Crystal record: LaCeCuO4 (Cmcm)

This crystal was built from La2CuO4 (I4/mmm) by replacing 50% of the La by Ce in an ordered pattern.

How was it computed?
PBEsol: plane-wave DFT (VASP), gave the structure
MACE-MPA-0: machine-learned potential, relaxed for itself
r2SCAN: meta-GGA DFT (VASP), at the PBEsol geometry

Computing times, on virtual CPUs of a shared Intel Xeon server
Method | k-points | One run
PBEsol (VASP) | 6×6×6 | 3.9 min on 16 CPUs
r2SCAN (VASP) | 6×6×6 | 20 min on 8 CPUs
MACE-MPA-0 | n/a | under 1 s on 1 CPU
One run is the wall time to compute the 14-atom cell from scratch, at fixed geometry with those k-points, plus any analysis of its bands, orbitals and charges, which differs between methods.

A machine-learned potential finds that this structure, once disturbed, distorts and gains at least 43 meV per atom. PBEsol often misses the gap of magnetic compounds like this one. Bulk LaCeCuO4 was computed with parallel spins. At its relaxed geometry under PBEsol, one antiparallel start ends about 15 meV per magnetic atom higher, and no other order was tried.

Where are the atoms?
{"space_group": "Cmcm (No. 63)", "abc_angstrom": [5.608, 11.978, 5.586], "angles": [90, 90, 90], "sites": [["O", "8d", 0.25, 0.25, 0], ["O", "8e", 0.2617, 0, 0], ["Cu", "4c", 0, 0.7498, 0.25], ["Ce", "4c", 0, 0.3984, 0.25], ["La", "4c", 0, 0.1095, 0.25]]}

What is known of its stability?
At 0 K, MACE-MPA-0 finds it unstable, with imaginary vibration at the zone centre (down to 108i cm⁻¹).

What does the calculation predict?
Property | Method and value
Formation energy (eV/atom) | PBEsol gives −2.791, MACE-MPA-0 gives −2.861
Spin moment per atom (μB) | PBEsol gives 0.07, r2SCAN gives 0.08
Volume per atom (Å³) | PBEsol gives 13.40, MACE-MPA-0 gives 13.98
Bulk modulus (GPa) | MACE-MPA-0 gives 135

It has no band gap in PBEsol, and the states at the Fermi level are mainly Ce f.